Relaxed structures: In2Al4As5Bi

Biaxial strain was applied to In2Al4As5Bi in the (0001) plane. Positive strain is tensile. Indices refer to the conventional cell of the ordered crystal (P3m1). The atoms and the rest of the lattice relaxed, so that the only stress is the imposed one.

In2Al4As5Bi (P3m1), relaxed in HSE06 (VASP):
{"group": "P3m1", "cell": {"a": 4.177, "c": 20.664}, "sites": [["Al", "1b", "1/3", "2/3", 0.0013], ["Al", "1b", "1/3", "2/3", 0.3311], ["Al", "1b", "1/3", "2/3", 0.6609], ["Al", "1c", "2/3", "1/3", 0.8457], ["As", "1b", "1/3", "2/3", 0.1203], ["As", "1b", "1/3", "2/3", 0.4502], ["As", "1c", "2/3", "1/3", 0.2952], ["As", "1c", "2/3", "1/3", 0.6252], ["As", "1c", "2/3", "1/3", 0.9651], ["Bi", "1b", "1/3", "2/3", 0.7929], ["In", "1c", "2/3", "1/3", 0.1671], ["In", "1c", "2/3", "1/3", 0.4969]]}

In2Al4As5Bi (P3m1), relaxed in AM05 (VASP):
{"group": "P3m1", "cell": {"a": 4.181, "c": 20.72}, "sites": [["Al", "1b", "1/3", "2/3", 0.0017], ["Al", "1b", "1/3", "2/3", 0.3309], ["Al", "1b", "1/3", "2/3", 0.6602], ["Al", "1c", "2/3", "1/3", 0.8464], ["As", "1b", "1/3", "2/3", 0.1207], ["As", "1b", "1/3", "2/3", 0.4501], ["As", "1c", "2/3", "1/3", 0.2951], ["As", "1c", "2/3", "1/3", 0.6248], ["As", "1c", "2/3", "1/3", 0.9657], ["Bi", "1b", "1/3", "2/3", 0.7924], ["In", "1c", "2/3", "1/3", 0.1674], ["In", "1c", "2/3", "1/3", 0.4967]]}

In2Al4As5Bi (P3m1), relaxed in OFR2 (VASP):
{"group": "P3m1", "cell": {"a": 4.161, "c": 20.624}, "sites": [["Al", "1b", "1/3", "2/3", 0.0015], ["Al", "1b", "1/3", "2/3", 0.3309], ["Al", "1b", "1/3", "2/3", 0.6608], ["Al", "1c", "2/3", "1/3", 0.8458], ["As", "1b", "1/3", "2/3", 0.1204], ["As", "1b", "1/3", "2/3", 0.45], ["As", "1c", "2/3", "1/3", 0.2952], ["As", "1c", "2/3", "1/3", 0.6251], ["As", "1c", "2/3", "1/3", 0.9653], ["Bi", "1b", "1/3", "2/3", 0.7925], ["In", "1c", "2/3", "1/3", 0.1674], ["In", "1c", "2/3", "1/3", 0.4971]]}

In2Al4As5Bi (P3m1), -0.75% biaxial strain in the (0001) plane, relaxed in HSE06 (VASP):
{"group": "P3m1", "cell": {"a": 4.146, "c": 20.737}, "sites": [["Al", "1b", "1/3", "2/3", 0.0014], ["Al", "1b", "1/3", "2/3", 0.3313], ["Al", "1b", "1/3", "2/3", 0.6612], ["Al", "1c", "2/3", "1/3", 0.846], ["As", "1b", "1/3", "2/3", 0.12], ["As", "1b", "1/3", "2/3", 0.4499], ["As", "1c", "2/3", "1/3", 0.295], ["As", "1c", "2/3", "1/3", 0.625], ["As", "1c", "2/3", "1/3", 0.9649], ["Bi", "1b", "1/3", "2/3", 0.7926], ["In", "1c", "2/3", "1/3", 0.1674], ["In", "1c", "2/3", "1/3", 0.4974]]}

In2Al4As5Bi (P3m1), -0.75% biaxial strain in the (0001) plane, relaxed in PBEsol (Quantum ESPRESSO):
{"group": "P3m1", "cell": {"a": 4.139, "c": 20.771}, "sites": [["Al", "1b", "1/3", "2/3", 0.0019], ["Al", "1b", "1/3", "2/3", 0.331], ["Al", "1b", "1/3", "2/3", 0.6604], ["Al", "1c", "2/3", "1/3", 0.8468], ["As", "1b", "1/3", "2/3", 0.1201], ["As", "1b", "1/3", "2/3", 0.4495], ["As", "1c", "2/3", "1/3", 0.295], ["As", "1c", "2/3", "1/3", 0.6246], ["As", "1c", "2/3", "1/3", 0.9654], ["Bi", "1b", "1/3", "2/3", 0.7919], ["In", "1c", "2/3", "1/3", 0.168], ["In", "1c", "2/3", "1/3", 0.4973]]}

In2Al4As5Bi (P3m1), -0.75% biaxial strain in the (0001) plane, relaxed in r2SCAN (VASP):
{"group": "P3m1", "cell": {"a": 4.146, "c": 20.778}, "sites": [["Al", "1b", "1/3", "2/3", 0.0015], ["Al", "1b", "1/3", "2/3", 0.3313], ["Al", "1b", "1/3", "2/3", 0.6612], ["Al", "1c", "2/3", "1/3", 0.8462], ["As", "1b", "1/3", "2/3", 0.1197], ["As", "1b", "1/3", "2/3", 0.4496], ["As", "1c", "2/3", "1/3", 0.295], ["As", "1c", "2/3", "1/3", 0.6252], ["As", "1c", "2/3", "1/3", 0.9648], ["Bi", "1b", "1/3", "2/3", 0.7924], ["In", "1c", "2/3", "1/3", 0.1676], ["In", "1c", "2/3", "1/3", 0.4975]]}

In2Al4As5Bi (P3m1), -0.75% biaxial strain in the (0001) plane, relaxed in AM05 (VASP):
{"group": "P3m1", "cell": {"a": 4.15, "c": 20.796}, "sites": [["Al", "1b", "1/3", "2/3", 0.0019], ["Al", "1b", "1/3", "2/3", 0.3311], ["Al", "1b", "1/3", "2/3", 0.6605], ["Al", "1c", "2/3", "1/3", 0.8467], ["As", "1b", "1/3", "2/3", 0.1203], ["As", "1b", "1/3", "2/3", 0.4497], ["As", "1c", "2/3", "1/3", 0.2949], ["As", "1c", "2/3", "1/3", 0.6246], ["As", "1c", "2/3", "1/3", 0.9654], ["Bi", "1b", "1/3", "2/3", 0.792], ["In", "1c", "2/3", "1/3", 0.1678], ["In", "1c", "2/3", "1/3", 0.4971]]}

In2Al4As5Bi (P3m1), -0.75% biaxial strain in the (0001) plane, relaxed in OFR2 (VASP):
{"group": "P3m1", "cell": {"a": 4.13, "c": 20.703}, "sites": [["Al", "1b", "1/3", "2/3", 0.0017], ["Al", "1b", "1/3", "2/3", 0.3311], ["Al", "1b", "1/3", "2/3", 0.6611], ["Al", "1c", "2/3", "1/3", 0.8461], ["As", "1b", "1/3", "2/3", 0.12], ["As", "1b", "1/3", "2/3", 0.4496], ["As", "1c", "2/3", "1/3", 0.2949], ["As", "1c", "2/3", "1/3", 0.6249], ["As", "1c", "2/3", "1/3", 0.965], ["Bi", "1b", "1/3", "2/3", 0.7922], ["In", "1c", "2/3", "1/3", 0.1678], ["In", "1c", "2/3", "1/3", 0.4975]]}

In2Al4As5Bi (P3m1), -1.5% biaxial strain in the (0001) plane, relaxed in HSE06 (VASP):
{"group": "P3m1", "cell": {"a": 4.115, "c": 20.835}, "sites": [["Al", "1b", "1/3", "2/3", 0.0016], ["Al", "1b", "1/3", "2/3", 0.3315], ["Al", "1b", "1/3", "2/3", 0.6614], ["Al", "1c", "2/3", "1/3", 0.8464], ["As", "1b", "1/3", "2/3", 0.1196], ["As", "1b", "1/3", "2/3", 0.4496], ["As", "1c", "2/3", "1/3", 0.2947], ["As", "1c", "2/3", "1/3", 0.6248], ["As", "1c", "2/3", "1/3", 0.9646], ["Bi", "1b", "1/3", "2/3", 0.7922], ["In", "1c", "2/3", "1/3", 0.1678], ["In", "1c", "2/3", "1/3", 0.4978]]}

In2Al4As5Bi (P3m1), -1.5% biaxial strain in the (0001) plane, relaxed in PBEsol (Quantum ESPRESSO):
{"group": "P3m1", "cell": {"a": 4.108, "c": 20.853}, "sites": [["Al", "1b", "1/3", "2/3", 0.0021], ["Al", "1b", "1/3", "2/3", 0.3313], ["Al", "1b", "1/3", "2/3", 0.6607], ["Al", "1c", "2/3", "1/3", 0.8472], ["As", "1b", "1/3", "2/3", 0.1198], ["As", "1b", "1/3", "2/3", 0.4492], ["As", "1c", "2/3", "1/3", 0.2947], ["As", "1c", "2/3", "1/3", 0.6244], ["As", "1c", "2/3", "1/3", 0.9651], ["Bi", "1b", "1/3", "2/3", 0.7915], ["In", "1c", "2/3", "1/3", 0.1683], ["In", "1c", "2/3", "1/3", 0.4977]]}

In2Al4As5Bi (P3m1), -1.5% biaxial strain in the (0001) plane, relaxed in r2SCAN (VASP):
{"group": "P3m1", "cell": {"a": 4.115, "c": 20.85}, "sites": [["Al", "1b", "1/3", "2/3", 0.0017], ["Al", "1b", "1/3", "2/3", 0.3315], ["Al", "1b", "1/3", "2/3", 0.6615], ["Al", "1c", "2/3", "1/3", 0.8465], ["As", "1b", "1/3", "2/3", 0.1193], ["As", "1b", "1/3", "2/3", 0.4493], ["As", "1c", "2/3", "1/3", 0.2948], ["As", "1c", "2/3", "1/3", 0.625], ["As", "1c", "2/3", "1/3", 0.9646], ["Bi", "1b", "1/3", "2/3", 0.792], ["In", "1c", "2/3", "1/3", 0.168], ["In", "1c", "2/3", "1/3", 0.4979]]}

In2Al4As5Bi (P3m1), -1.5% biaxial strain in the (0001) plane, relaxed in AM05 (VASP):
{"group": "P3m1", "cell": {"a": 4.119, "c": 20.877}, "sites": [["Al", "1b", "1/3", "2/3", 0.0021], ["Al", "1b", "1/3", "2/3", 0.3313], ["Al", "1b", "1/3", "2/3", 0.6607], ["Al", "1c", "2/3", "1/3", 0.847], ["As", "1b", "1/3", "2/3", 0.12], ["As", "1b", "1/3", "2/3", 0.4494], ["As", "1c", "2/3", "1/3", 0.2946], ["As", "1c", "2/3", "1/3", 0.6243], ["As", "1c", "2/3", "1/3", 0.9651], ["Bi", "1b", "1/3", "2/3", 0.7917], ["In", "1c", "2/3", "1/3", 0.1682], ["In", "1c", "2/3", "1/3", 0.4975]]}

In2Al4As5Bi (P3m1), -1.5% biaxial strain in the (0001) plane, relaxed in OFR2 (VASP):
{"group": "P3m1", "cell": {"a": 4.099, "c": 20.793}, "sites": [["Al", "1b", "1/3", "2/3", 0.0019], ["Al", "1b", "1/3", "2/3", 0.3314], ["Al", "1b", "1/3", "2/3", 0.6612], ["Al", "1c", "2/3", "1/3", 0.8466], ["As", "1b", "1/3", "2/3", 0.1196], ["As", "1b", "1/3", "2/3", 0.4493], ["As", "1c", "2/3", "1/3", 0.2947], ["As", "1c", "2/3", "1/3", 0.6246], ["As", "1c", "2/3", "1/3", 0.9648], ["Bi", "1b", "1/3", "2/3", 0.7917], ["In", "1c", "2/3", "1/3", 0.1682], ["In", "1c", "2/3", "1/3", 0.4979]]}

In2Al4As5Bi (P3m1), -2.25% biaxial strain in the (0001) plane, relaxed in HSE06 (VASP):
{"group": "P3m1", "cell": {"a": 4.084, "c": 20.909}, "sites": [["Al", "1b", "1/3", "2/3", 0.0018], ["Al", "1b", "1/3", "2/3", 0.3317], ["Al", "1b", "1/3", "2/3", 0.6617], ["Al", "1c", "2/3", "1/3", 0.8467], ["As", "1b", "1/3", "2/3", 0.1192], ["As", "1b", "1/3", "2/3", 0.4492], ["As", "1c", "2/3", "1/3", 0.2944], ["As", "1c", "2/3", "1/3", 0.6246], ["As", "1c", "2/3", "1/3", 0.9643], ["Bi", "1b", "1/3", "2/3", 0.7918], ["In", "1c", "2/3", "1/3", 0.1682], ["In", "1c", "2/3", "1/3", 0.4982]]}

In2Al4As5Bi (P3m1), -2.25% biaxial strain in the (0001) plane, relaxed in PBEsol (Quantum ESPRESSO):
{"group": "P3m1", "cell": {"a": 4.077, "c": 20.957}, "sites": [["Al", "1b", "1/3", "2/3", 0.0027], ["Al", "1b", "1/3", "2/3", 0.3315], ["Al", "1b", "1/3", "2/3", 0.6606], ["Al", "1c", "2/3", "1/3", 0.848], ["As", "1b", "1/3", "2/3", 0.1195], ["As", "1b", "1/3", "2/3", 0.4486], ["As", "1c", "2/3", "1/3", 0.2945], ["As", "1c", "2/3", "1/3", 0.6239], ["As", "1c", "2/3", "1/3", 0.9651], ["Bi", "1b", "1/3", "2/3", 0.7909], ["In", "1c", "2/3", "1/3", 0.1689], ["In", "1c", "2/3", "1/3", 0.4978]]}

In2Al4As5Bi (P3m1), -2.25% biaxial strain in the (0001) plane, relaxed in r2SCAN (VASP):
{"group": "P3m1", "cell": {"a": 4.083, "c": 20.924}, "sites": [["Al", "1b", "1/3", "2/3", 0.0019], ["Al", "1b", "1/3", "2/3", 0.3317], ["Al", "1b", "1/3", "2/3", 0.6617], ["Al", "1c", "2/3", "1/3", 0.8468], ["As", "1b", "1/3", "2/3", 0.119], ["As", "1b", "1/3", "2/3", 0.4489], ["As", "1c", "2/3", "1/3", 0.2946], ["As", "1c", "2/3", "1/3", 0.6248], ["As", "1c", "2/3", "1/3", 0.9643], ["Bi", "1b", "1/3", "2/3", 0.7917], ["In", "1c", "2/3", "1/3", 0.1684], ["In", "1c", "2/3", "1/3", 0.4983]]}

In2Al4As5Bi (P3m1), -2.25% biaxial strain in the (0001) plane, relaxed in AM05 (VASP):
{"group": "P3m1", "cell": {"a": 4.087, "c": 20.961}, "sites": [["Al", "1b", "1/3", "2/3", 0.0024], ["Al", "1b", "1/3", "2/3", 0.3315], ["Al", "1b", "1/3", "2/3", 0.661], ["Al", "1c", "2/3", "1/3", 0.8474], ["As", "1b", "1/3", "2/3", 0.1196], ["As", "1b", "1/3", "2/3", 0.449], ["As", "1c", "2/3", "1/3", 0.2943], ["As", "1c", "2/3", "1/3", 0.624], ["As", "1c", "2/3", "1/3", 0.9649], ["Bi", "1b", "1/3", "2/3", 0.7913], ["In", "1c", "2/3", "1/3", 0.1686], ["In", "1c", "2/3", "1/3", 0.4979]]}

In2Al4As5Bi (P3m1), -2.25% biaxial strain in the (0001) plane, relaxed in OFR2 (VASP):
{"group": "P3m1", "cell": {"a": 4.068, "c": 20.903}, "sites": [["Al", "1b", "1/3", "2/3", 0.0023], ["Al", "1b", "1/3", "2/3", 0.3317], ["Al", "1b", "1/3", "2/3", 0.6612], ["Al", "1c", "2/3", "1/3", 0.8473], ["As", "1b", "1/3", "2/3", 0.1192], ["As", "1b", "1/3", "2/3", 0.4489], ["As", "1c", "2/3", "1/3", 0.2944], ["As", "1c", "2/3", "1/3", 0.6243], ["As", "1c", "2/3", "1/3", 0.9646], ["Bi", "1b", "1/3", "2/3", 0.7912], ["In", "1c", "2/3", "1/3", 0.1687], ["In", "1c", "2/3", "1/3", 0.4983]]}

In2Al4As5Bi (P3m1), -2.25% biaxial strain in the (0001) plane, other dimensions held, relaxed in HSE06 (VASP):
{"group": "P3m1", "cell": {"a": 4.084, "c": 20.668}, "sites": [["Al", "1b", "1/3", "2/3", 0.0015], ["Al", "1b", "1/3", "2/3", 0.3315], ["Al", "1b", "1/3", "2/3", 0.6614], ["Al", "1c", "2/3", "1/3", 0.8464], ["As", "1b", "1/3", "2/3", 0.1194], ["As", "1b", "1/3", "2/3", 0.4495], ["As", "1c", "2/3", "1/3", 0.2948], ["As", "1c", "2/3", "1/3", 0.625], ["As", "1c", "2/3", "1/3", 0.9646], ["Bi", "1b", "1/3", "2/3", 0.7919], ["In", "1c", "2/3", "1/3", 0.168], ["In", "1c", "2/3", "1/3", 0.4981]]}

In2Al4As5Bi (P3m1), -2.25% biaxial strain in the (0001) plane, other dimensions held, relaxed in PBEsol (Quantum ESPRESSO):
{"group": "P3m1", "cell": {"a": 4.077, "c": 20.691}, "sites": [["Al", "1b", "1/3", "2/3", 0.002], ["Al", "1b", "1/3", "2/3", 0.3312], ["Al", "1b", "1/3", "2/3", 0.6606], ["Al", "1c", "2/3", "1/3", 0.8473], ["As", "1b", "1/3", "2/3", 0.1196], ["As", "1b", "1/3", "2/3", 0.4491], ["As", "1c", "2/3", "1/3", 0.2948], ["As", "1c", "2/3", "1/3", 0.6246], ["As", "1c", "2/3", "1/3", 0.9652], ["Bi", "1b", "1/3", "2/3", 0.7912], ["In", "1c", "2/3", "1/3", 0.1685], ["In", "1c", "2/3", "1/3", 0.4979]]}

In2Al4As5Bi (P3m1), -2.25% biaxial strain in the (0001) plane, other dimensions held, relaxed in r2SCAN (VASP):
{"group": "P3m1", "cell": {"a": 4.083, "c": 20.709}, "sites": [["Al", "1b", "1/3", "2/3", 0.0016], ["Al", "1b", "1/3", "2/3", 0.3314], ["Al", "1b", "1/3", "2/3", 0.6615], ["Al", "1c", "2/3", "1/3", 0.8466], ["As", "1b", "1/3", "2/3", 0.1192], ["As", "1b", "1/3", "2/3", 0.4492], ["As", "1c", "2/3", "1/3", 0.2949], ["As", "1c", "2/3", "1/3", 0.6251], ["As", "1c", "2/3", "1/3", 0.9646], ["Bi", "1b", "1/3", "2/3", 0.7917], ["In", "1c", "2/3", "1/3", 0.1682], ["In", "1c", "2/3", "1/3", 0.4982]]}

In2Al4As5Bi (P3m1), -2.25% biaxial strain in the (0001) plane, other dimensions held, relaxed in AM05 (VASP):
{"group": "P3m1", "cell": {"a": 4.087, "c": 20.721}, "sites": [["Al", "1b", "1/3", "2/3", 0.002], ["Al", "1b", "1/3", "2/3", 0.3313], ["Al", "1b", "1/3", "2/3", 0.6607], ["Al", "1c", "2/3", "1/3", 0.8471], ["As", "1b", "1/3", "2/3", 0.1198], ["As", "1b", "1/3", "2/3", 0.4493], ["As", "1c", "2/3", "1/3", 0.2947], ["As", "1c", "2/3", "1/3", 0.6245], ["As", "1c", "2/3", "1/3", 0.9652], ["Bi", "1b", "1/3", "2/3", 0.7913], ["In", "1c", "2/3", "1/3", 0.1683], ["In", "1c", "2/3", "1/3", 0.4978]]}

In2Al4As5Bi (P3m1), -2.25% biaxial strain in the (0001) plane, other dimensions held, relaxed in OFR2 (VASP):
{"group": "P3m1", "cell": {"a": 4.068, "c": 20.629}, "sites": [["Al", "1b", "1/3", "2/3", 0.0017], ["Al", "1b", "1/3", "2/3", 0.3314], ["Al", "1b", "1/3", "2/3", 0.6613], ["Al", "1c", "2/3", "1/3", 0.8464], ["As", "1b", "1/3", "2/3", 0.1194], ["As", "1b", "1/3", "2/3", 0.4493], ["As", "1c", "2/3", "1/3", 0.2948], ["As", "1c", "2/3", "1/3", 0.6249], ["As", "1c", "2/3", "1/3", 0.9647], ["Bi", "1b", "1/3", "2/3", 0.7914], ["In", "1c", "2/3", "1/3", 0.1684], ["In", "1c", "2/3", "1/3", 0.4983]]}
